Relaxed structures from a DFT study of interstitial Fe in GeAsSe (Pnna)

They can include metastable forms and reference structures, such as a clean host or a free molecule. Learned potentials proposed many of the starting structures, and made any amorphous part.

A periodic cell (As32FeGe32Se32, atomic moments summing to 2 μB), relaxed in r2SCAN+rVV10:
97
Lattice="10.1717 10.1885 0 10.1717 -10.1885 0 10.1717 0 -11.9088" pbc="T T T"
Se 15.657 -1.591 -10.604
Se 20.703 -1.594 -10.579
Se 25.805 -1.6 -10.61
Se 12.38 1.605 -10.592
Se 17.465 1.592 -10.581
Se 22.514 1.595 -10.574
Se 27.623 1.598 -10.607
Se 20.724 8.612 -10.621
As 14.901 -5.995 -10.363
As 13.165 -4.242 -10.386
As 23.304 -4.233 -10.362
As 14.892 4.224 -10.352
As 18.234 5.96 -10.351
As 19.98 -5.961 -10.343
As 18.233 -4.216 -10.344
As 19.971 4.207 -10.349
Ge 11.466 0.004 -9.121
Ge 16.549 -0.002 -9.102
Ge 21.622 -0.005 -9.092
Ge 26.715 -0.001 -9.125
Ge 18.866 -7.637 -8.94
Ge 19.312 -2.55 -8.895
Ge 14.232 -2.55 -8.949
Ge 24.385 -2.545 -8.942
Ge 23.956 2.548 -8.928
Ge 13.794 2.555 -8.926
Ge 18.868 2.55 -8.913
Ge 19.33 7.651 -8.944
Ge 16.551 -5.094 -8.756
Ge 21.661 5.098 -8.78
Ge 21.645 -5.089 -8.735
Ge 16.55 5.113 -8.747
As 8.049 -0.863 -7.52
As 13.136 -0.873 -7.517
As 18.209 -0.867 -7.479
As 23.304 -0.876 -7.497
As 9.796 0.882 -7.52
As 14.88 0.877 -7.506
As 19.959 0.877 -7.487
As 25.049 0.871 -7.514
Se 17.455 -6.687 -7.271
Se 10.633 -3.457 -7.311
Se 15.635 -3.498 -7.273
Se 17.456 3.523 -7.256
Se 22.559 3.526 -7.269
Se 15.641 6.721 -7.272
Se 20.749 -3.491 -7.24
Se 12.409 3.523 -7.247
Se 8.193 -3.326 -4.952
Se 14.892 -6.67 -4.654
Se 13.082 -3.483 -4.66
Se 20.088 3.473 -4.737
Se 18.148 -3.487 -4.636
Se 9.803 3.519 -4.637
Se 15.094 3.678 -4.483
Se 13.111 6.663 -4.538
As 15.649 -0.85 -4.367
As 20.749 -0.88 -4.394
As 5.499 -0.815 -4.436
As 10.574 -0.842 -4.427
As 7.236 0.929 -4.425
As 12.324 0.9 -4.389
As 22.506 0.858 -4.405
As 17.366 0.92 -4.321
Fe 16.889 5.437 -3.572
Ge 9 -5.025 -3.369
Ge 13.981 -5.075 -3.168
Ge 6.644 -2.506 -3.097
Ge 8.882 5.11 -3.15
Ge 11.249 -7.636 -2.998
Ge 11.648 -2.54 -3.007
Ge 16.754 -2.528 -2.957
Ge 6.131 2.577 -2.979
Ge 11.189 2.55 -2.959
Ge 13.932 5.114 -2.952
Ge 11.666 7.663 -2.931
Ge 3.836 0.006 -2.794
Ge 8.893 0.025 -2.823
Ge 13.949 -0.014 -2.773
Ge 19.087 0.013 -2.791
Ge 16.318 2.492 -2.738
As 12.301 -5.935 -1.571
As 10.525 -4.22 -1.621
As 15.639 -4.202 -1.552
As 7.216 4.245 -1.541
As 12.207 4.204 -1.463
As 10.517 6.002 -1.526
As 7.216 -5.947 -1.443
As 5.452 -4.224 -1.416
Se 8.009 -1.604 -1.377
Se 9.822 -8.561 -1.325
Se 13.034 -1.617 -1.31
Se 18.172 -1.57 -1.298
Se 2.892 -1.539 -1.278
Se 4.724 1.622 -1.312
Se 9.782 1.592 -1.3
Se 14.742 1.579 -1.232

A periodic cell (As32FeGe32Se32, charge -2), relaxed in r2SCAN+rVV10:
97
Lattice="10.1717 10.1885 0 10.1717 -10.1885 0 10.1717 0 -11.9088" pbc="T T T"
Se 17.522 1.494 -10.711
Se 15.615 -1.639 -10.646
Se 12.376 1.582 -10.613
Se 22.564 1.453 -10.507
Se 27.663 1.6 -10.535
Se 20.74 8.563 -10.544
As 18.267 -4.266 -10.351
Se 25.749 -1.533 -10.432
As 19.941 4.228 -10.368
As 14.496 4.617 -10.354
As 14.85 -5.99 -10.332
As 20.064 -5.952 -10.257
As 13.105 -4.242 -10.349
Se 21.246 -2.132 -10.275
As 18.185 5.967 -10.348
Fe 23.036 -3.805 -10.156
Ge 16.549 -0.024 -9.191
Ge 11.486 0.019 -9.106
Ge 26.755 0.029 -9.026
Ge 18.846 2.505 -9.008
Ge 13.749 2.682 -8.966
Ge 18.918 -7.605 -8.907
Ge 14.215 -2.551 -8.947
Ge 21.781 -0.142 -8.928
Ge 23.959 2.521 -8.885
Ge 19.284 7.632 -8.893
Ge 16.564 -5.108 -8.769
Ge 19.353 -2.722 -8.774
Ge 24.31 -2.598 -8.77
Ge 16.395 5.125 -8.817
Ge 21.601 5.08 -8.744
Ge 21.784 -4.953 -8.621
As 18.214 -0.909 -7.575
As 19.953 0.83 -7.56
As 14.917 0.941 -7.601
As 8.089 -0.849 -7.45
As 13.194 -0.828 -7.53
As 9.839 0.901 -7.491
As 25.137 0.976 -7.398
Se 17.356 3.437 -7.405
Se 17.448 -6.682 -7.252
Se 15.636 -3.504 -7.288
As 23.457 -0.799 -7.276
Se 22.513 3.494 -7.257
Se 10.529 -3.538 -7.232
Se 12.277 3.385 -7.228
Se 15.783 6.744 -7.191
Se 20.414 -3.79 -6.987
Se 9.812 3.497 -4.732
Se 13.083 6.666 -4.658
Se 14.83 -6.647 -4.579
Se 7.942 -3.568 -4.636
Se 19.914 3.428 -4.636
Se 14.876 3.454 -4.644
Se 18.022 -3.533 -4.54
As 10.511 -0.879 -4.535
As 7.137 0.819 -4.465
As 12.312 0.853 -4.503
Se 13.199 -3.402 -4.383
As 5.421 -0.949 -4.396
As 20.671 -0.89 -4.39
As 22.414 0.851 -4.399
As 17.308 0.768 -4.324
As 15.581 -1 -4.237
Ge 8.881 5.021 -3.184
Ge 13.978 5.072 -3.168
Ge 8.863 -5.154 -3.148
Ge 11.216 2.534 -3.077
Ge 6.561 -2.587 -2.968
Ge 11.488 -2.52 -2.996
Ge 6.104 2.495 -2.999
Ge 11.634 7.613 -3.016
Ge 11.223 -7.629 -2.929
Ge 14.009 -5.115 -2.937
Ge 8.859 -0.005 -2.9
Ge 16.253 2.505 -2.945
Ge 16.714 -2.622 -2.759
Ge 3.757 -0.015 -2.811
Ge 13.871 0.022 -2.77
Ge 19.041 -0.022 -2.734
As 7.382 3.987 -1.57
As 12.281 4.188 -1.594
As 10.541 5.939 -1.598
As 10.462 -4.198 -1.525
As 17.368 4.174 -1.522
As 15.632 5.936 -1.538
As 12.238 -5.877 -1.4
Se 8.003 -1.576 -1.351
Se 9.832 1.547 -1.404
Se 9.754 -8.578 -1.28
As 15.787 -4.423 -1.345
Se 2.837 -1.608 -1.326
Se 4.681 1.574 -1.317
Se 14.789 1.609 -1.282
Se 18.177 -1.596 -1.195
Se 12.423 -1.125 -1.234
As 13.566 -3.291 -0.276

A periodic cell (As32FeGe32Se32, charge -4), relaxed in r2SCAN+rVV10:
97
Lattice="10.1717 10.1885 0 10.1717 -10.1885 0 10.1717 0 -11.9088" pbc="T T T"
As 23.294 -3.881 -10.939
As 14.711 4.473 -10.915
Fe 22.507 -6.04 -10.743
Se 20.735 -1.456 -10.696
Se 22.602 1.642 -10.626
Se 27.463 1.604 -10.573
As 19.933 -6.012 -10.52
As 18.276 -4.145 -10.507
Se 15.605 -1.571 -10.523
Se 25.806 -1.6 -10.546
Se 10.506 -1.434 -10.455
Se 17.378 1.529 -10.547
As 14.904 -5.944 -10.381
As 13.124 -4.219 -10.353
Se 12.556 1.709 -10.411
As 19.912 4.223 -10.391
As 18.191 5.994 -10.393
Ge 26.695 -0.012 -9.064
Ge 21.637 0.077 -9.144
Ge 18.982 -7.766 -8.982
Ge 24.22 -2.582 -9.037
Ge 19.417 -2.549 -9.039
Ge 16.496 -0.019 -8.956
Ge 18.799 2.566 -8.952
Ge 16.31 5.005 -9.001
Ge 14.191 -2.565 -8.882
Ge 11.414 0.146 -8.882
Ge 24.002 2.579 -8.938
Ge 19.269 7.631 -8.897
Ge 16.652 -5.049 -8.848
Ge 21.598 5.072 -8.787
Ge 21.63 -5.466 -8.735
Ge 13.933 2.763 -8.591
Se 20.88 -3.579 -7.464
As 18.324 -0.92 -7.519
As 23.266 -0.849 -7.539
As 19.961 0.924 -7.537
As 25.016 0.886 -7.493
Se 17.519 -6.636 -7.363
As 7.931 -0.98 -7.435
As 13.096 -0.948 -7.409
Se 17.36 3.561 -7.36
Se 15.361 6.485 -7.38
Se 10.527 -3.562 -7.257
Se 15.676 -3.535 -7.292
As 14.858 0.727 -7.268
Se 22.554 3.513 -7.289
As 9.669 0.741 -7.172
Se 12.03 3.17 -7.005
As 10.664 -0.781 -4.754
Se 8.033 -3.572 -4.664
Se 18.221 -3.509 -4.656
Se 9.731 3.504 -4.665
Se 14.916 3.549 -4.719
Se 13.052 6.697 -4.656
As 15.732 -0.85 -4.557
As 12.402 0.94 -4.565
As 7.156 0.91 -4.482
As 17.471 0.897 -4.484
Se 20.08 3.512 -4.485
Se 14.782 -6.678 -4.434
Se 13.009 -3.653 -4.424
As 5.467 -0.895 -4.45
As 20.744 -0.87 -4.381
As 22.473 0.882 -4.315
Ge 14.005 5.107 -3.193
Ge 8.984 -0.006 -3.077
Ge 11.262 2.557 -3.106
Ge 16.351 2.579 -3.077
Ge 8.865 5.079 -3.14
Ge 8.976 -5.043 -3.042
Ge 16.682 -2.576 -3.031
Ge 6.623 -2.548 -3.049
Ge 14.023 -0.016 -2.951
Ge 11.641 7.628 -2.975
Ge 11.573 -2.43 -2.866
Ge 6.128 2.506 -2.912
Ge 11.24 -7.69 -2.768
Ge 13.926 -5.123 -2.827
Ge 3.836 -0.045 -2.788
Ge 19.037 -0.019 -2.796
As 12.328 4.198 -1.612
As 17.388 4.225 -1.57
As 10.576 5.937 -1.562
As 15.677 5.998 -1.598
Se 8.076 -1.536 -1.469
Se 9.901 1.492 -1.469
Se 14.934 1.597 -1.452
As 7.269 4.162 -1.502
As 15.739 -4.244 -1.387
Se 18.152 -1.635 -1.351
As 10.53 -4.182 -1.341
Se 2.9 -1.633 -1.31
Se 13.329 -1.606 -1.345
Se 9.726 -8.667 -1.221
As 12.182 -5.979 -1.205
Se 4.753 1.494 -1.243

A periodic cell (As32FeGe32Se32, charge -3, atomic moments summing to 2.8 μB), relaxed in r2SCAN+rVV10:
97
Lattice="10.1717 10.1885 0 10.1717 -10.1885 0 10.1717 0 -11.9088" pbc="T T T"
As 19.803 -5.761 -10.677
Se 20.668 -1.452 -10.682
Se 27.574 1.548 -10.68
As 14.739 4.366 -10.723
As 23.216 -4.057 -10.571
Se 25.851 -1.571 -10.632
Se 22.56 1.617 -10.619
As 18.086 -4.029 -10.495
Se 17.284 1.517 -10.496
As 14.883 -5.976 -10.386
Se 15.54 -1.549 -10.433
Se 12.28 1.516 -10.431
As 19.919 4.168 -10.371
As 18.234 5.967 -10.396
Se 20.698 8.553 -10.428
As 13.117 -4.247 -10.331
Ge 19.027 -7.621 -9.191
Ge 24.34 -2.498 -9.055
Ge 26.785 -0.013 -9.106
Ge 21.602 0.062 -9.126
Ge 21.534 -5.016 -9.037
Ge 19.25 -2.444 -9.04
Ge 23.998 2.542 -8.955
Ge 16.393 5.079 -9.012
Ge 16.403 0.006 -8.852
Ge 13.997 2.532 -8.948
Ge 18.754 2.546 -8.941
Ge 16.605 -5.097 -8.833
Ge 14.224 -2.678 -8.807
Ge 11.512 -0.194 -8.823
Ge 21.596 5.032 -8.76
Ge 19.247 7.562 -8.825
Fe 10.934 1.933 -8.289
As 23.296 -0.848 -7.559
Se 17.595 -6.707 -7.467
As 18.248 -0.865 -7.458
As 19.933 0.934 -7.509
As 25.076 0.87 -7.54
Se 20.672 -3.474 -7.446
As 7.913 -1.014 -7.41
Se 17.288 3.564 -7.379
Se 12.325 3.685 -7.394
Se 15.466 6.571 -7.411
As 13.123 -1.158 -7.286
Se 22.569 3.468 -7.28
Se 10.498 -3.643 -7.197
Se 15.697 -3.634 -7.224
As 14.726 0.701 -7.164
As 9.581 0.721 -6.839
As 10.62 -0.84 -4.673
As 15.747 -0.79 -4.675
Se 9.77 3.529 -4.66
Se 14.894 3.607 -4.731
Se 8.007 -3.535 -4.639
Se 18.179 -3.509 -4.605
Se 20.019 3.56 -4.599
Se 13.015 6.707 -4.64
Se 14.91 -6.683 -4.48
Se 13.182 -3.585 -4.52
As 12.336 0.927 -4.548
As 17.46 0.965 -4.509
As 5.434 -0.901 -4.4
As 20.703 -0.87 -4.403
As 7.143 0.877 -4.429
As 22.464 0.869 -4.383
Ge 13.966 5.121 -3.172
Ge 8.968 -5.044 -3.069
Ge 11.231 2.547 -3.066
Ge 16.323 2.611 -3.097
Ge 8.839 5.076 -3.125
Ge 6.586 -2.552 -3.003
Ge 16.582 -2.561 -2.982
Ge 11.668 -2.502 -2.965
Ge 8.947 -0.041 -3.004
Ge 14.048 -0.014 -3.031
Ge 11.591 7.637 -2.968
Ge 11.221 -7.644 -2.933
Ge 14.037 -5.107 -2.923
Ge 6.132 2.478 -2.864
Ge 3.776 -0.033 -2.778
Ge 19.006 0.015 -2.825
As 12.3 4.205 -1.587
As 17.38 4.228 -1.574
As 15.647 5.986 -1.571
Se 14.892 1.6 -1.499
As 7.285 4.115 -1.452
As 10.54 5.945 -1.543
As 12.3 -6.032 -1.436
As 10.644 -4.209 -1.446
Se 8.051 -1.57 -1.412
Se 13.271 -1.554 -1.4
Se 18.158 -1.586 -1.353
Se 9.856 1.49 -1.434
Se 9.771 -8.605 -1.316
As 15.733 -4.325 -1.272
Se 2.83 -1.606 -1.295
Se 4.68 1.507 -1.232

A periodic cell (As32FeGe32Se32, charge -1, atomic moments summing to 1.4 μB), relaxed in r2SCAN+rVV10:
97
Lattice="10.1717 10.1885 0 10.1717 -10.1885 0 10.1717 0 -11.9088" pbc="T T T"
Fe 22.317 -5.97 -10.853
As 23.511 -4.009 -10.819
Se 15.621 -1.6 -10.564
Se 10.53 -1.478 -10.583
Se 20.724 -1.51 -10.629
Se 25.75 -1.541 -10.569
Se 17.426 1.513 -10.566
Se 12.479 1.748 -10.58
Se 22.533 1.654 -10.579
As 19.804 -6.044 -10.455
Se 27.545 1.6 -10.539
As 14.843 4.247 -10.54
As 14.851 -5.93 -10.353
As 13.086 -4.202 -10.361
As 18.206 -4.187 -10.389
As 18.205 6.035 -10.385
As 19.901 4.237 -10.345
Ge 26.644 0.011 -9.064
Ge 11.421 0.149 -9.097
Ge 21.602 0.066 -9.1
Ge 19.392 -2.562 -8.961
Ge 24.262 -2.535 -8.954
Ge 16.555 -0.064 -9.02
Ge 18.785 -7.61 -8.898
Ge 14.157 -2.523 -8.925
Ge 18.779 2.569 -8.925
Ge 23.941 2.596 -8.905
Ge 16.445 5.167 -8.858
Ge 19.298 7.7 -8.939
Ge 21.66 -5.346 -8.768
Ge 16.524 -5.023 -8.769
Ge 13.973 2.583 -8.814
Ge 21.585 5.108 -8.756
As 8.002 -0.852 -7.489
As 18.301 -0.907 -7.478
As 13.065 -0.846 -7.506
As 23.249 -0.815 -7.485
As 9.725 0.922 -7.467
As 19.94 0.938 -7.494
As 24.998 0.919 -7.465
Se 20.843 -3.604 -7.387
As 14.91 0.75 -7.365
Se 10.515 -3.48 -7.268
Se 15.588 -3.462 -7.259
Se 17.346 3.58 -7.322
Se 15.535 6.701 -7.29
Se 17.407 -6.592 -7.24
Se 22.526 3.558 -7.246
Se 12.403 3.382 -7.134
Se 7.933 -3.495 -4.664
Se 14.882 3.52 -4.658
Se 18.171 -3.503 -4.649
Se 9.791 3.51 -4.648
Se 19.993 3.55 -4.591
Se 13.068 6.707 -4.638
Se 14.815 -6.655 -4.516
Se 13.037 -3.577 -4.54
As 15.669 -0.856 -4.457
As 10.561 -0.856 -4.414
As 5.445 -0.835 -4.401
As 20.74 -0.85 -4.388
As 7.194 0.912 -4.401
As 12.302 0.896 -4.448
As 17.406 0.898 -4.425
As 22.459 0.919 -4.355
Ge 13.975 5.108 -3.162
Ge 8.862 -5.04 -3.141
Ge 8.89 5.102 -3.15
Ge 13.975 -5.073 -2.959
Ge 6.544 -2.519 -2.993
Ge 16.741 -2.529 -2.989
Ge 11.218 2.56 -2.993
Ge 16.309 2.579 -2.999
Ge 11.661 7.663 -2.969
Ge 11.182 -7.622 -2.884
Ge 11.649 -2.493 -2.942
Ge 13.993 0.031 -2.86
Ge 6.124 2.563 -2.921
Ge 3.8 0.041 -2.771
Ge 8.885 0.03 -2.819
Ge 19.056 0.023 -2.798
As 12.298 4.243 -1.561
As 15.628 6.001 -1.556
As 15.714 -4.174 -1.451
As 10.465 -4.095 -1.51
As 7.249 4.232 -1.512
As 17.371 4.254 -1.544
As 10.555 5.995 -1.548
As 12.168 -5.882 -1.389
Se 9.729 -8.574 -1.263
Se 2.896 -1.565 -1.299
Se 7.957 -1.553 -1.333
Se 18.17 -1.576 -1.322
Se 13.102 -1.529 -1.323
Se 4.726 1.601 -1.252
Se 9.805 1.609 -1.32
Se 14.889 1.614 -1.349

A periodic cell (As32FeGe32Se32, charge +1, atomic moments summing to 2.9 μB), relaxed in r2SCAN+rVV10:
97
Lattice="10.1717 10.1885 0 10.1717 -10.1885 0 10.1717 0 -11.9088" pbc="T T T"
Se 15.649 -1.59 -10.612
Se 20.71 -1.586 -10.59
Se 25.798 -1.631 -10.597
Se 12.338 1.59 -10.626
Se 17.468 1.593 -10.602
Se 22.542 1.572 -10.583
Se 27.605 1.564 -10.612
Se 20.751 8.578 -10.633
As 14.792 4.215 -10.493
As 18.302 5.954 -10.514
As 14.881 -5.981 -10.354
As 19.947 -5.98 -10.359
As 13.143 -4.227 -10.368
As 18.211 -4.223 -10.363
As 23.242 -4.213 -10.398
As 20.02 4.184 -10.381
Ge 11.455 -0.008 -9.136
Ge 16.545 0 -9.117
Ge 21.627 -0.008 -9.091
Ge 26.707 -0.02 -9.116
Ge 18.843 -7.657 -8.952
Ge 24.331 -2.544 -8.962
Ge 18.913 2.523 -8.961
Ge 13.766 2.554 -8.985
Ge 16.547 5.1 -9.012
Ge 19.313 7.623 -8.993
Ge 14.231 -2.543 -8.947
Ge 19.298 -2.548 -8.928
Ge 23.953 2.543 -8.926
Ge 16.543 -5.093 -8.755
Ge 21.608 -5.097 -8.76
Ge 21.651 5.095 -8.76
As 8.057 -0.896 -7.538
As 13.126 -0.868 -7.527
As 18.2 -0.873 -7.496
As 23.302 -0.879 -7.478
As 9.783 0.865 -7.538
As 14.858 0.888 -7.544
As 19.954 0.868 -7.486
As 25.051 0.866 -7.507
Se 17.27 3.488 -7.41
Se 15.796 6.704 -7.398
Se 17.449 -6.693 -7.278
Se 10.509 -3.524 -7.291
Se 15.638 -3.491 -7.274
Se 20.72 -3.498 -7.267
Se 12.407 3.53 -7.288
Se 22.543 3.506 -7.264
Fe 16.539 5.061 -5.644
Se 14.876 -6.69 -4.664
Se 13.055 -3.502 -4.657
Se 18.141 -3.506 -4.662
Se 9.794 3.499 -4.656
Se 7.92 -3.566 -4.622
Se 19.93 3.512 -4.64
Se 14.944 3.552 -4.607
Se 13.088 6.664 -4.642
As 5.469 -0.875 -4.407
As 10.559 -0.87 -4.411
As 15.642 -0.863 -4.407
As 20.73 -0.872 -4.425
As 7.219 0.868 -4.416
As 12.293 0.872 -4.408
As 17.388 0.883 -4.402
As 22.474 0.878 -4.435
Ge 13.972 -5.094 -3.175
Ge 8.877 5.095 -3.173
Ge 8.9 -5.124 -3.083
Ge 13.951 5.122 -3.082
Ge 11.205 -7.644 -2.998
Ge 11.667 -2.537 -2.982
Ge 16.741 -2.543 -2.992
Ge 6.122 2.555 -2.997
Ge 11.196 2.554 -2.979
Ge 11.658 7.651 -2.998
Ge 6.528 -2.516 -2.922
Ge 16.34 2.524 -2.898
Ge 3.796 0.019 -2.817
Ge 8.896 0.018 -2.808
Ge 13.971 0.003 -2.805
Ge 19.068 -0.003 -2.812
As 12.308 -5.972 -1.567
As 15.637 -4.214 -1.575
As 7.211 4.229 -1.562
As 10.535 5.996 -1.576
As 7.215 -5.958 -1.476
As 10.583 -4.205 -1.538
As 12.261 4.232 -1.522
As 15.633 5.988 -1.496
Se 9.789 -8.584 -1.327
Se 2.899 -1.584 -1.336
Se 8.021 -1.598 -1.324
Se 13.068 -1.578 -1.312
Se 18.146 -1.583 -1.325
Se 4.713 1.602 -1.327
Se 9.79 1.604 -1.306
Se 14.829 1.625 -1.308

A periodic cell (As32FeGe32Se32, charge +3, atomic moments summing to 4.4 μB), relaxed in r2SCAN+rVV10:
97
Lattice="10.1717 10.1885 0 10.1717 -10.1885 0 10.1717 0 -11.9088" pbc="T T T"
Fe 14.006 0.01 -11.737
Se 20.749 -1.611 -10.642
Se 25.82 -1.61 -10.638
Se 15.552 -1.501 -10.593
Se 12.453 1.496 -10.573
Se 17.442 1.575 -10.607
Se 22.545 1.602 -10.634
Se 27.626 1.593 -10.64
Se 20.745 8.603 -10.608
As 14.89 -5.98 -10.388
As 19.965 -5.977 -10.394
As 13.138 -4.24 -10.384
As 18.24 -4.231 -10.409
As 23.302 -4.221 -10.385
As 14.882 4.228 -10.369
As 19.969 4.211 -10.373
As 18.225 5.963 -10.384
Ge 21.648 -0.004 -9.161
Ge 26.713 -0.002 -9.16
Ge 18.837 -7.631 -8.966
Ge 19.343 -2.558 -8.976
Ge 24.4 -2.535 -8.965
Ge 11.433 -0.069 -9.025
Ge 16.577 0.057 -9.036
Ge 23.956 2.54 -8.962
Ge 14.129 -2.59 -8.861
Ge 13.874 2.593 -8.853
Ge 18.864 2.558 -8.943
Ge 19.316 7.626 -8.946
Ge 16.567 -5.098 -8.804
Ge 21.619 -5.076 -8.791
Ge 16.554 5.114 -8.766
Ge 21.633 5.083 -8.766
As 19.981 0.871 -7.556
As 8.037 -0.867 -7.548
As 18.256 -0.897 -7.513
As 23.306 -0.861 -7.538
As 9.761 0.904 -7.508
As 25.061 0.873 -7.545
As 13.129 -0.871 -7.424
As 14.898 0.885 -7.432
Se 17.458 -6.657 -7.284
Se 10.58 -3.486 -7.287
Se 20.726 -3.502 -7.279
Se 15.729 -3.424 -7.34
Se 12.288 3.443 -7.332
Se 17.443 3.504 -7.287
Se 22.571 3.514 -7.284
Se 15.633 6.701 -7.287
Se 8.018 -3.496 -4.694
Se 13.095 -3.528 -4.684
Se 14.859 3.53 -4.683
Se 19.944 3.497 -4.697
Se 14.878 -6.746 -4.626
Se 18.145 -3.513 -4.64
Se 9.812 3.521 -4.642
Se 13.087 6.76 -4.619
As 5.564 -0.875 -4.524
As 22.39 0.882 -4.532
As 10.585 -0.884 -4.426
As 15.641 -0.868 -4.41
As 20.637 -0.86 -4.438
As 7.317 0.866 -4.449
As 12.318 0.877 -4.414
As 17.371 0.894 -4.43
Ge 8.896 -5.091 -3.194
Ge 13.981 -5.087 -3.164
Ge 8.892 5.1 -3.151
Ge 13.981 5.101 -3.163
Ge 3.811 0.018 -3.072
Ge 6.293 2.617 -3.093
Ge 11.506 7.593 -3.09
Ge 11.192 -7.619 -3.036
Ge 6.606 -2.551 -3.038
Ge 11.693 -2.555 -3.015
Ge 16.745 -2.525 -2.981
Ge 11.224 2.547 -2.981
Ge 16.273 2.574 -3.012
Ge 8.949 -0.014 -2.8
Ge 13.984 0.012 -2.803
Ge 19.012 0.046 -2.797
As 12.288 -5.958 -1.589
As 10.558 -4.203 -1.59
As 15.633 -4.196 -1.562
As 12.321 4.23 -1.554
As 17.396 4.232 -1.584
As 15.669 5.989 -1.596
Se 3.027 -1.587 -1.452
Se 4.589 1.634 -1.454
As 7.217 4.252 -1.519
As 10.563 5.969 -1.528
Se 9.841 -8.59 -1.33
Se 7.943 -1.56 -1.334
Se 13.088 -1.602 -1.337
Se 18.157 -1.57 -1.316
Se 9.801 1.607 -1.315
Se 14.872 1.633 -1.333

A periodic cell (As16FeGe16Se16, charge +2, atomic moments summing to 3.7 μB), relaxed in r2SCAN+rVV10:
49
Lattice="10.1717 0 0 0 10.1885 0 0 0 11.9088" pbc="T T T"
Se 2.241 1.512 1.244
Se 0.392 8.528 1.197
Se 5.516 8.549 1.305
Se 7.122 1.653 1.477
As 9.837 4.144 1.499
As 3.014 5.891 1.509
As 8.079 5.859 1.472
As 4.73 4.149 1.558
Ge 1.31 10.1 2.702
Ge 9.149 7.578 2.864
Ge 6.331 10.089 2.901
Ge 3.596 2.473 2.95
Ge 8.823 2.528 3.022
Ge 4.072 7.564 2.951
Ge 6.414 5.043 3.12
Ge 1.315 5.056 3.102
As 4.631 0.801 4.431
As 9.859 0.783 4.367
As 2.905 9.207 4.357
As 8.091 9.221 4.369
Se 2.179 3.451 4.594
Se 7.35 3.47 4.618
Se 0.369 6.646 4.562
Se 5.507 6.638 4.609
Se 4.644 3.454 7.188
Se 2.874 6.621 7.207
Se 8.057 6.777 7.233
As 7.287 0.874 7.349
Se 9.8 3.531 7.255
As 5.476 9.342 7.342
As 0.523 9.29 7.401
As 2.166 0.96 7.541
Ge 6.237 2.636 8.724
Ge 3.761 5.046 8.71
Ge 8.927 5.165 8.725
Ge 6.483 7.636 8.778
Ge 1.578 7.654 8.907
Ge 8.976 10.146 8.917
Ge 0.984 2.599 8.958
Ge 3.877 10.179 9.029
As 7.221 4.278 10.277
As 0.414 6.02 10.332
As 5.453 5.97 10.263
As 2.103 4.245 10.402
Se 4.885 1.62 10.522
Se 3.036 8.593 10.55
Se 7.972 8.618 10.502
Se 9.705 1.499 10.592
Fe 7.125 0.684 11.159

A periodic cell (As16FeGe16Se16, charge +2, atomic moments summing to 3.7 μB), relaxed in r2SCAN+rVV10:
49
Lattice="10.1717 0 0 0 10.1885 0 0 0 11.9088" pbc="T T T"
Se 2.124 1.528 1.24
Se 7.268 1.513 1.284
Se 5.449 8.497 1.263
As 4.67 4.141 1.472
Se 0.47 8.297 1.466
As 9.856 4.108 1.598
As 2.922 5.867 1.552
As 8.145 5.855 1.678
Ge 6.357 10.09 2.751
Ge 1.279 10.179 2.799
Ge 3.592 2.448 2.898
Ge 4.025 7.568 2.931
Ge 8.651 2.465 2.964
Ge 6.261 4.993 3.12
Ge 1.312 4.995 3.23
Ge 9.147 7.499 3.202
As 4.68 0.793 4.342
As 9.736 0.791 4.386
As 2.928 9.228 4.378
As 7.967 9.243 4.439
Se 2.263 3.378 4.641
Se 7.262 3.482 4.614
Se 5.456 6.631 4.597
Se 0.405 6.524 4.799
Se 9.813 3.501 7.17
Se 2.947 6.699 7.236
Se 4.716 3.516 7.279
Se 7.959 6.813 7.264
As 2.149 0.943 7.514
As 7.188 0.926 7.513
As 0.391 9.373 7.465
As 5.415 9.365 7.527
Ge 8.784 5.057 8.592
Ge 3.792 5.102 8.756
Ge 1.534 7.719 8.841
Ge 1.008 2.599 8.914
Ge 6.47 7.648 8.91
Ge 6.088 2.565 8.975
Ge 8.893 0.076 9.072
Ge 3.757 0.052 9.16
As 0.344 5.973 10.069
As 7.223 4.269 10.341
As 2.085 4.272 10.376
As 5.449 5.971 10.366
Se 4.635 1.669 10.644
Se 9.73 1.69 10.572
Se 2.844 8.605 10.609
Se 7.715 8.86 10.653
Fe 9.167 7.217 11.725

A periodic cell (As16FeGe16Se16, atomic moments summing to 2 μB), relaxed in r2SCAN+rVV10:
49
Lattice="10.1717 0 0 0 10.1885 0 0 0 11.9088" pbc="T T T"
Se 0.373 8.655 1.24
Se 2.159 1.589 1.394
Se 7.312 1.58 1.43
As 8.181 5.741 1.382
Se 5.569 8.55 1.369
As 2.991 5.904 1.51
As 9.917 4.046 1.571
As 4.714 4.148 1.556
Ge 9.057 7.599 2.785
Ge 1.235 10.157 2.846
Ge 4 7.629 2.925
Ge 6.361 0.099 2.986
Ge 3.573 2.555 3.041
Ge 8.767 2.512 3.074
Ge 6.46 5.026 3.065
Ge 1.313 5.103 3.145
Fe 6.914 8.149 3.514
As 2.92 9.257 4.418
As 4.615 0.895 4.492
As 9.882 0.933 4.53
Se 0.342 6.749 4.508
Se 5.421 6.57 4.623
Se 2.277 3.636 4.709
Se 7.348 3.554 4.679
As 8.185 9.361 4.934
Se 4.713 3.427 7.293
Se 9.83 3.455 7.312
Se 2.838 6.591 7.281
Se 8.015 6.616 7.286
As 7.238 0.836 7.522
As 5.488 9.262 7.497
As 2.167 0.84 7.578
As 0.441 9.25 7.551
Ge 3.798 5.027 8.766
Ge 8.895 5.034 8.8
Ge 6.588 7.594 8.921
Ge 1.044 2.5 9.003
Ge 6.139 2.506 8.979
Ge 1.517 7.593 8.995
Ge 3.858 10.142 9.141
Ge 8.912 10.14 9.123
As 5.467 5.939 10.341
As 2.134 4.194 10.409
As 7.198 4.202 10.403
As 0.387 5.926 10.398
Se 9.773 1.551 10.641
Se 3.001 8.516 10.618
Se 7.985 8.548 10.6
Se 4.728 1.55 10.65
